Relaxed structures: WSi3C4

In WSi3C4, every W atom was replaced by Nb, Mo or Ta. Each began in the structure of WSi3C4, and the atoms and the lattice relaxed within its symmetry.

NbSi3C4 (P3m1), unstable to distortion according to a learned potential, relaxed in r2SCAN (VASP):
{"group": "P3m1", "cell": {"a": 3.139, "c": 21.161}, "sites": [["C", "1a", 0, 0, 0.3555], ["C", "1a", 0, 0, 0.8818], ["C", "1b", "1/3", "2/3", 0.0007], ["C", "1b", "1/3", "2/3", 0.2378], ["C", "1b", "1/3", "2/3", 0.5033], ["C", "1b", "1/3", "2/3", 0.7633], ["C", "1c", "2/3", "1/3", 0.119], ["C", "1c", "2/3", "1/3", 0.646], ["Nb", "1a", 0, 0, 0.4579], ["Nb", "1b", "1/3", "2/3", 0.6002], ["Si", "1a", 0, 0, 0.9717], ["Si", "1b", "1/3", "2/3", 0.0904], ["Si", "1b", "1/3", "2/3", 0.328], ["Si", "1b", "1/3", "2/3", 0.8531], ["Si", "1c", "2/3", "1/3", 0.209], ["Si", "1c", "2/3", "1/3", 0.7342]]}

NbSi3C4 (P3m1), unstable to distortion according to a learned potential, relaxed in PBE (VASP):
{"group": "P3m1", "cell": {"a": 3.151, "c": 21.259}, "sites": [["C", "1a", 0, 0, 0.3558], ["C", "1a", 0, 0, 0.8817], ["C", "1b", "1/3", "2/3", 0.0008], ["C", "1b", "1/3", "2/3", 0.238], ["C", "1b", "1/3", "2/3", 0.5032], ["C", "1b", "1/3", "2/3", 0.7632], ["C", "1c", "2/3", "1/3", 0.1191], ["C", "1c", "2/3", "1/3", 0.6457], ["Nb", "1a", 0, 0, 0.4578], ["Nb", "1b", "1/3", "2/3", 0.5999], ["Si", "1a", 0, 0, 0.9718], ["Si", "1b", "1/3", "2/3", 0.0905], ["Si", "1b", "1/3", "2/3", 0.3283], ["Si", "1b", "1/3", "2/3", 0.8531], ["Si", "1c", "2/3", "1/3", 0.2092], ["Si", "1c", "2/3", "1/3", 0.734]]}

MoSi3C4 (P3m1), relaxed in r2SCAN (VASP):
{"group": "P3m1", "cell": {"a": 3.095, "c": 21.102}, "sites": [["C", "1a", 0, 0, 0.3584], ["C", "1a", 0, 0, 0.8813], ["C", "1b", "1/3", "2/3", 0.0009], ["C", "1b", "1/3", "2/3", 0.2393], ["C", "1b", "1/3", "2/3", 0.503], ["C", "1b", "1/3", "2/3", 0.7622], ["C", "1c", "2/3", "1/3", 0.1197], ["C", "1c", "2/3", "1/3", 0.6435], ["Mo", "1a", 0, 0, 0.4588], ["Mo", "1b", "1/3", "2/3", 0.5976], ["Si", "1a", 0, 0, 0.9716], ["Si", "1b", "1/3", "2/3", 0.0909], ["Si", "1b", "1/3", "2/3", 0.3297], ["Si", "1b", "1/3", "2/3", 0.8524], ["Si", "1c", "2/3", "1/3", 0.21], ["Si", "1c", "2/3", "1/3", 0.7328]]}

MoSi3C4 (P3m1), relaxed in PBE (VASP):
{"group": "P3m1", "cell": {"a": 3.107, "c": 21.207}, "sites": [["C", "1a", 0, 0, 0.3587], ["C", "1a", 0, 0, 0.8813], ["C", "1b", "1/3", "2/3", 0.0009], ["C", "1b", "1/3", "2/3", 0.2394], ["C", "1b", "1/3", "2/3", 0.503], ["C", "1b", "1/3", "2/3", 0.7621], ["C", "1c", "2/3", "1/3", 0.1199], ["C", "1c", "2/3", "1/3", 0.6433], ["Mo", "1a", 0, 0, 0.4586], ["Mo", "1b", "1/3", "2/3", 0.5973], ["Si", "1a", 0, 0, 0.9716], ["Si", "1b", "1/3", "2/3", 0.0909], ["Si", "1b", "1/3", "2/3", 0.3299], ["Si", "1b", "1/3", "2/3", 0.8523], ["Si", "1c", "2/3", "1/3", 0.2101], ["Si", "1c", "2/3", "1/3", 0.7327]]}

TaSi3C4 (P3m1), relaxed in r2SCAN (VASP):
{"group": "P3m1", "cell": {"a": 3.146, "c": 21.105}, "sites": [["C", "1a", 0, 0, 0.3567], ["C", "1a", 0, 0, 0.8815], ["C", "1b", "1/3", "2/3", 0.0007], ["C", "1b", "1/3", "2/3", 0.2384], ["C", "1b", "1/3", "2/3", 0.5019], ["C", "1b", "1/3", "2/3", 0.7628], ["C", "1c", "2/3", "1/3", 0.1192], ["C", "1c", "2/3", "1/3", 0.6452], ["Si", "1a", 0, 0, 0.9717], ["Si", "1b", "1/3", "2/3", 0.0907], ["Si", "1b", "1/3", "2/3", 0.3288], ["Si", "1b", "1/3", "2/3", 0.8529], ["Si", "1c", "2/3", "1/3", 0.2095], ["Si", "1c", "2/3", "1/3", 0.7337], ["Ta", "1a", 0, 0, 0.459], ["Ta", "1b", "1/3", "2/3", 0.5994]]}

TaSi3C4 (P3m1), relaxed in PBE (VASP):
{"group": "P3m1", "cell": {"a": 3.159, "c": 21.215}, "sites": [["C", "1a", 0, 0, 0.3567], ["C", "1a", 0, 0, 0.8815], ["C", "1b", "1/3", "2/3", 0.0008], ["C", "1b", "1/3", "2/3", 0.2384], ["C", "1b", "1/3", "2/3", 0.5018], ["C", "1b", "1/3", "2/3", 0.7628], ["C", "1c", "2/3", "1/3", 0.1193], ["C", "1c", "2/3", "1/3", 0.6451], ["Si", "1a", 0, 0, 0.9718], ["Si", "1b", "1/3", "2/3", 0.0908], ["Si", "1b", "1/3", "2/3", 0.3289], ["Si", "1b", "1/3", "2/3", 0.853], ["Si", "1c", "2/3", "1/3", 0.2096], ["Si", "1c", "2/3", "1/3", 0.7337], ["Ta", "1a", 0, 0, 0.4586], ["Ta", "1b", "1/3", "2/3", 0.5992]]}
